Relaxed structures: Ge3Ga2Te6

Biaxial strain was applied to Ge3Ga2Te6 in the (0001) plane. Positive strain is tensile. Indices refer to the conventional cell of the ordered crystal (R3m). The atoms and the rest of the lattice relaxed, so that the only stress is the imposed one.

Ge3Ga2Te6 (R3m), relaxed in vdW-DF-cx (SIESTA):
{"group": "R3m", "cell": {"a": 4.127, "c": 61.734}, "sites": [["Ga", "3a", 0, 0, 0.0005], ["Ga", "3a", 0, 0, 0.7249], ["Ge", "3a", 0, 0, 0.2749], ["Ge", "3a", 0, 0, 0.451], ["Ge", "3a", 0, 0, 0.5472], ["Te", "3a", 0, 0, 0.0823], ["Te", "3a", 0, 0, 0.1897], ["Te", "3a", 0, 0, 0.3624], ["Te", "3a", 0, 0, 0.6427], ["Te", "3a", 0, 0, 0.8086], ["Te", "3a", 0, 0, 0.9168]]}

Ge3Ga2Te6 (R3m), -2% biaxial strain in the (0001) plane, relaxed in rev-vdW-DF2 (VASP):
{"group": "R3m", "cell": {"a": 4.026, "c": 63.185}, "sites": [["Ga", "3a", 0, 0, 0.2755], ["Ga", "3a", 0, 0, 0.999], ["Ge", "3a", 0, 0, 0.4529], ["Ge", "3a", 0, 0, 0.5497], ["Ge", "3a", 0, 0, 0.7246], ["Te", "3a", 0, 0, 0.0825], ["Te", "3a", 0, 0, 0.1924], ["Te", "3a", 0, 0, 0.3565], ["Te", "3a", 0, 0, 0.6373], ["Te", "3a", 0, 0, 0.8103], ["Te", "3a", 0, 0, 0.9182]]}

Ge3Ga2Te6 (R3m), -2% biaxial strain in the (0001) plane, relaxed in vdW-DF-cx (SIESTA):
{"group": "R3m", "cell": {"a": 4.045, "c": 63.209}, "sites": [["Ga", "3a", 0, 0, 0.2755], ["Ga", "3a", 0, 0, 0.9991], ["Ge", "3a", 0, 0, 0.4526], ["Ge", "3a", 0, 0, 0.5498], ["Ge", "3a", 0, 0, 0.7247], ["Te", "3a", 0, 0, 0.0828], ["Te", "3a", 0, 0, 0.1922], ["Te", "3a", 0, 0, 0.3567], ["Te", "3a", 0, 0, 0.6374], ["Te", "3a", 0, 0, 0.8102], ["Te", "3a", 0, 0, 0.918]]}

Ge3Ga2Te6 (R3m), -1% biaxial strain in the (0001) plane, relaxed in rev-vdW-DF2 (VASP):
{"group": "R3m", "cell": {"a": 4.067, "c": 62.43}, "sites": [["Ga", "3a", 0, 0, 0.0007], ["Ga", "3a", 0, 0, 0.7246], ["Ge", "3a", 0, 0, 0.2752], ["Ge", "3a", 0, 0, 0.4507], ["Ge", "3a", 0, 0, 0.5471], ["Te", "3a", 0, 0, 0.082], ["Te", "3a", 0, 0, 0.1898], ["Te", "3a", 0, 0, 0.3625], ["Te", "3a", 0, 0, 0.6431], ["Te", "3a", 0, 0, 0.8081], ["Te", "3a", 0, 0, 0.9172]]}

Ge3Ga2Te6 (R3m), -1% biaxial strain in the (0001) plane, relaxed in vdW-DF-cx (SIESTA):
{"group": "R3m", "cell": {"a": 4.086, "c": 62.412}, "sites": [["Ga", "3a", 0, 0, 0.2753], ["Ga", "3a", 0, 0, 0.9993], ["Ge", "3a", 0, 0, 0.4528], ["Ge", "3a", 0, 0, 0.5493], ["Ge", "3a", 0, 0, 0.725], ["Te", "3a", 0, 0, 0.0831], ["Te", "3a", 0, 0, 0.1917], ["Te", "3a", 0, 0, 0.357], ["Te", "3a", 0, 0, 0.6374], ["Te", "3a", 0, 0, 0.8104], ["Te", "3a", 0, 0, 0.9177]]}

Ge3Ga2Te6 (R3m), +1% biaxial strain in the (0001) plane, relaxed in rev-vdW-DF2 (VASP):
{"group": "R3m", "cell": {"a": 4.15, "c": 60.91}, "sites": [["Ga", "3a", 0, 0, 0.0002], ["Ga", "3a", 0, 0, 0.725], ["Ge", "3a", 0, 0, 0.2748], ["Ge", "3a", 0, 0, 0.4514], ["Ge", "3a", 0, 0, 0.5471], ["Te", "3a", 0, 0, 0.0824], ["Te", "3a", 0, 0, 0.1897], ["Te", "3a", 0, 0, 0.3623], ["Te", "3a", 0, 0, 0.6424], ["Te", "3a", 0, 0, 0.8089], ["Te", "3a", 0, 0, 0.9167]]}

Ge3Ga2Te6 (R3m), +1% biaxial strain in the (0001) plane, relaxed in vdW-DF-cx (SIESTA):
{"group": "R3m", "cell": {"a": 4.169, "c": 60.964}, "sites": [["Ga", "3a", 0, 0, 0.0003], ["Ga", "3a", 0, 0, 0.7252], ["Ge", "3a", 0, 0, 0.2747], ["Ge", "3a", 0, 0, 0.4513], ["Ge", "3a", 0, 0, 0.547], ["Te", "3a", 0, 0, 0.0827], ["Te", "3a", 0, 0, 0.1894], ["Te", "3a", 0, 0, 0.3625], ["Te", "3a", 0, 0, 0.6424], ["Te", "3a", 0, 0, 0.8089], ["Te", "3a", 0, 0, 0.9165]]}

Ge3Ga2Te6 (R3m), +2% biaxial strain in the (0001) plane, relaxed in rev-vdW-DF2 (VASP):
{"group": "R3m", "cell": {"a": 4.191, "c": 60.256}, "sites": [["Ga", "3a", 0, 0, 0.0001], ["Ga", "3a", 0, 0, 0.7251], ["Ge", "3a", 0, 0, 0.2747], ["Ge", "3a", 0, 0, 0.4516], ["Ge", "3a", 0, 0, 0.5471], ["Te", "3a", 0, 0, 0.0825], ["Te", "3a", 0, 0, 0.1897], ["Te", "3a", 0, 0, 0.3622], ["Te", "3a", 0, 0, 0.6421], ["Te", "3a", 0, 0, 0.8091], ["Te", "3a", 0, 0, 0.9166]]}

Ge3Ga2Te6 (R3m), +2% biaxial strain in the (0001) plane, relaxed in vdW-DF-cx (SIESTA):
{"group": "R3m", "cell": {"a": 4.21, "c": 60.355}, "sites": [["Ga", "3a", 0, 0, 0.2747], ["Ga", "3a", 0, 0, 0.9998], ["Ge", "3a", 0, 0, 0.4531], ["Ge", "3a", 0, 0, 0.5484], ["Ge", "3a", 0, 0, 0.7254], ["Te", "3a", 0, 0, 0.0837], ["Te", "3a", 0, 0, 0.1909], ["Te", "3a", 0, 0, 0.3578], ["Te", "3a", 0, 0, 0.6375], ["Te", "3a", 0, 0, 0.8106], ["Te", "3a", 0, 0, 0.9172]]}

Ge3Ga2Te6 (R3m), +2% biaxial strain in the (0001) plane, other dimensions held, relaxed in rev-vdW-DF2 (VASP):
{"group": "R3m", "cell": {"a": 4.191, "c": 61.651}, "sites": [["Ga", "3a", 0, 0, 0.0003], ["Ga", "3a", 0, 0, 0.7247], ["Ge", "3a", 0, 0, 0.2751], ["Ge", "3a", 0, 0, 0.4509], ["Ge", "3a", 0, 0, 0.5474], ["Te", "3a", 0, 0, 0.0817], ["Te", "3a", 0, 0, 0.1904], ["Te", "3a", 0, 0, 0.3622], ["Te", "3a", 0, 0, 0.6429], ["Te", "3a", 0, 0, 0.8079], ["Te", "3a", 0, 0, 0.9175]]}

Ge3Ga2Te6 (R3m), +2% biaxial strain in the (0001) plane, other dimensions held, relaxed in vdW-DF-cx (SIESTA):
{"group": "R3m", "cell": {"a": 4.21, "c": 61.725}, "sites": [["Ga", "3a", 0, 0, 0.2752], ["Ga", "3a", 0, 0, 0.9997], ["Ge", "3a", 0, 0, 0.4526], ["Ge", "3a", 0, 0, 0.5492], ["Ge", "3a", 0, 0, 0.7248], ["Te", "3a", 0, 0, 0.0825], ["Te", "3a", 0, 0, 0.192], ["Te", "3a", 0, 0, 0.3573], ["Te", "3a", 0, 0, 0.6377], ["Te", "3a", 0, 0, 0.8097], ["Te", "3a", 0, 0, 0.9182]]}
